AlB3N2As2 (Pmm2)

The starting structure is that of BN (P-6m2), with 1/2 of the N replaced by As and 1/4 of the B replaced by Al in one ordered arrangement.

Structure relaxed by rVV10 in our DFT code. Also run on that structure: the hybrid PBE0@PBE (GPAW) and r2SCAN (our DFT code).

Computing times, on virtual CPUs of a shared Intel Xeon (Granite Rapids) server
Method | k-points | One run
rVV10 (our DFT code) | 11×6×7 | 75 s on 1 CPU
r2SCAN (our DFT code) | 11×6×7 | 5.5 min on 2 CPUs
PBE0@PBE (GPAW) | 6×3×4 | not given
One run is the wall time to compute the 8-atom cell from scratch, at fixed geometry with those k-points, plus any analysis of its bands, orbitals and charges, which differs between methods.

A machine-learned potential finds that this structure, once disturbed, distorts and gains at least 172 meV per atom. The PBE0@PBE k-mesh misses a band edge, which was reached by a step of 0.09 eV along the rVV10 bands. In r2SCAN, the conduction edge lies off the points of symmetry and was only roughly located, which at times puts the electron mass 10% or more off. In r2SCAN, the valence edge lies off the points of symmetry and was only roughly located, which at times puts the hole mass 10% or more off. The geometry comes from the rVV10 functional, which tends to make lattice constants too large, by up to about 3%.

The crystal is orthorhombic (Pmm2). Its primitive cell in POSCAR format:
AlB3N2As2
1.0
3.1609 0 0
0 6.6524 0
0 0 5.5027
B N Al As
3 2 1 2
Direct
0.5 0.5 0.0139
0.5 0 0.5441
0 0.5 0.6205
0.5 0 0.291
0.5 0.5 0.7468
0 0 0.1473
0 0.5 0.2321
0 0 0.7376

Al has 1 As at 2.25 and 2 N at 1.77 Å.

At 0 K, rVV10 finds it unstable, with imaginary vibration at the zone centre (down to 207i cm⁻¹).

Property | Method and value
Band gap (eV) | rVV10 gives 0.23, PBE0@PBE gives 1.44, r2SCAN gives 0.46
Formation energy (eV/atom) | rVV10 gives −0.030
Volume per atom (Å³) | rVV10 gives 14.46
Harmonic-mean electron mass (m_e) | r2SCAN gives 0.519
Harmonic-mean hole mass (m_e) | r2SCAN gives 0.36
Highest TO phonon at Γ (cm⁻¹) | rVV10 gives 1339

Local-orbital LDA in the program CP2K disagrees on the volume per atom, giving 12.99 Å³. The tight-binding model GFN1-xTB has no result, as it relaxes the crystal to another structure.